Relaxed structures: InGaTe2

Hydrostatic pressure was applied to InGaTe2. The atoms and the lattice relaxed at each pressure.

InGaTe2 (I222), unstable to distortion according to a learned potential, relaxed in r2SCAN:
{"group": "I222", "cell": {"a": 6.99, "b": 8.372, "c": 8.483}, "sites": [["Ga", "2a", 0, 0, 0], ["Ga", "2d", 0, 0.5, 0], ["In", "2b", 0, 0.5, 0.5], ["In", "2c", 0, 0, 0.5], ["Te", "8k", 0.2319, 0.321, 0.8253]]}

InGaTe2 (I222), unstable to distortion according to a learned potential, relaxed in r2SCAN+rVV10:
{"group": "I222", "cell": {"a": 6.945, "b": 8.262, "c": 8.348}, "sites": [["Ga", "2a", 0, 0, 0], ["Ga", "2d", 0, 0.5, 0], ["In", "2b", 0, 0.5, 0.5], ["In", "2c", 0, 0, 0.5], ["Te", "8k", 0.2321, 0.3182, 0.8223]]}

InGaTe2 (I222), at 0.5 GPa, relaxed in r2SCAN:
{"group": "I222", "cell": {"a": 6.963, "b": 8.308, "c": 8.411}, "sites": [["Ga", "2a", 0, 0, 0], ["Ga", "2d", 0, 0.5, 0], ["In", "2b", 0, 0.5, 0.5], ["In", "2c", 0, 0, 0.5], ["Te", "8k", 0.232, 0.3195, 0.8238]]}

InGaTe2 (I222), at 0.5 GPa, relaxed in PBEsol:
{"group": "I222", "cell": {"a": 6.822, "b": 8.077, "c": 8.121}, "sites": [["Ga", "2a", 0, 0, 0], ["Ga", "2d", 0, 0.5, 0], ["In", "2b", 0, 0.5, 0.5], ["In", "2c", 0, 0, 0.5], ["Te", "8k", 0.2327, 0.3114, 0.8149]]}

InGaTe2 (I222), at 0.5 GPa, relaxed in r2SCAN+rVV10:
{"group": "I222", "cell": {"a": 6.92, "b": 8.207, "c": 8.281}, "sites": [["Ga", "2a", 0, 0, 0], ["Ga", "2d", 0, 0.5, 0], ["In", "2b", 0, 0.5, 0.5], ["In", "2c", 0, 0, 0.5], ["Te", "8k", 0.2322, 0.3169, 0.8209]]}

InGaTe2 (I222), at 1 GPa, relaxed in r2SCAN:
{"group": "I222", "cell": {"a": 6.938, "b": 8.253, "c": 8.342}, "sites": [["Ga", "2a", 0, 0, 0], ["Ga", "2d", 0, 0.5, 0], ["In", "2b", 0, 0.5, 0.5], ["In", "2c", 0, 0, 0.5], ["Te", "8k", 0.232, 0.3182, 0.8224]]}

InGaTe2 (I222), at 1 GPa, relaxed in PBEsol:
{"group": "I222", "cell": {"a": 6.801, "b": 8.029, "c": 8.07}, "sites": [["Ga", "2a", 0, 0, 0], ["Ga", "2d", 0, 0.5, 0], ["In", "2b", 0, 0.5, 0.5], ["In", "2c", 0, 0, 0.5], ["Te", "8k", 0.2328, 0.3102, 0.8137]]}

InGaTe2 (I222), at 1 GPa, relaxed in r2SCAN+rVV10:
{"group": "I222", "cell": {"a": 6.895, "b": 8.155, "c": 8.22}, "sites": [["Ga", "2a", 0, 0, 0], ["Ga", "2d", 0, 0.5, 0], ["In", "2b", 0, 0.5, 0.5], ["In", "2c", 0, 0, 0.5], ["Te", "8k", 0.2322, 0.3156, 0.8195]]}

InGaTe2 (I222), at 2 GPa, relaxed in r2SCAN:
{"group": "I222", "cell": {"a": 6.892, "b": 8.152, "c": 8.221}, "sites": [["Ga", "2a", 0, 0, 0], ["Ga", "2d", 0, 0.5, 0], ["In", "2b", 0, 0.5, 0.5], ["In", "2c", 0, 0, 0.5], ["Te", "8k", 0.2321, 0.3157, 0.8198]]}

InGaTe2 (I222), at 2 GPa, relaxed in PBEsol:
{"group": "I222", "cell": {"a": 6.765, "b": 7.946, "c": 7.978}, "sites": [["Ga", "2a", 0, 0, 0], ["Ga", "2d", 0, 0.5, 0], ["In", "2b", 0, 0.5, 0.5], ["In", "2c", 0, 0, 0.5], ["Te", "8k", 0.2329, 0.3081, 0.8116]]}

InGaTe2 (I222), at 2 GPa, relaxed in r2SCAN+rVV10:
{"group": "I222", "cell": {"a": 6.853, "b": 8.066, "c": 8.122}, "sites": [["Ga", "2a", 0, 0, 0], ["Ga", "2d", 0, 0.5, 0], ["In", "2b", 0, 0.5, 0.5], ["In", "2c", 0, 0, 0.5], ["Te", "8k", 0.2323, 0.3135, 0.8174]]}
